Relaxed structures: ZrSiSe

In ZrSiSe, every Se atom was replaced by O or Te. Each began in the structure of ZrSiSe, and the atoms and the lattice relaxed within its symmetry.

ZrSiSe (P4/nmm), relaxed in PBEsol (VASP):
{"group": "P4/nmm", "origin": 2, "cell": {"a": 3.593, "c": 8.373}, "sites": [["Se", "2c", 0.25, 0.25, 0.3781], ["Si", "2a", 0.25, 0.75, 0], ["Zr", "2c", 0.25, 0.25, 0.7438]]}

ZrSiSe (P4/nmm), relaxed in r2SCAN (VASP):
{"group": "P4/nmm", "origin": 2, "cell": {"a": 3.597, "c": 8.755}, "sites": [["Se", "2c", 0.25, 0.25, 0.3679], ["Si", "2a", 0.25, 0.75, 0], ["Zr", "2c", 0.25, 0.25, 0.7535]]}

ZrSiTe (P4/nmm), relaxed in PBE (CP2K) (doubtful: it relaxed to a cell whose proportions differ from the given one's by over 8%):
{"group": "P4/nmm", "origin": 2, "cell": {"a": 3.696, "c": 10.148}, "sites": [["Si", "2a", 0.25, 0.75, 0], ["Te", "2c", 0.25, 0.25, 0.3459], ["Zr", "2c", 0.25, 0.25, 0.7899]]}

ZrSiTe (P4/nmm), held on the lattice of ZrSiSe, relaxed in PBEsol (VASP):
{"group": "P4/nmm", "origin": 2, "cell": {"a": 3.603, "c": 8.31}, "sites": [["Si", "2a", 0.25, 0.75, 0], ["Te", "2c", 0.25, 0.25, 0.3824], ["Zr", "2c", 0.25, 0.25, 0.7557]]}
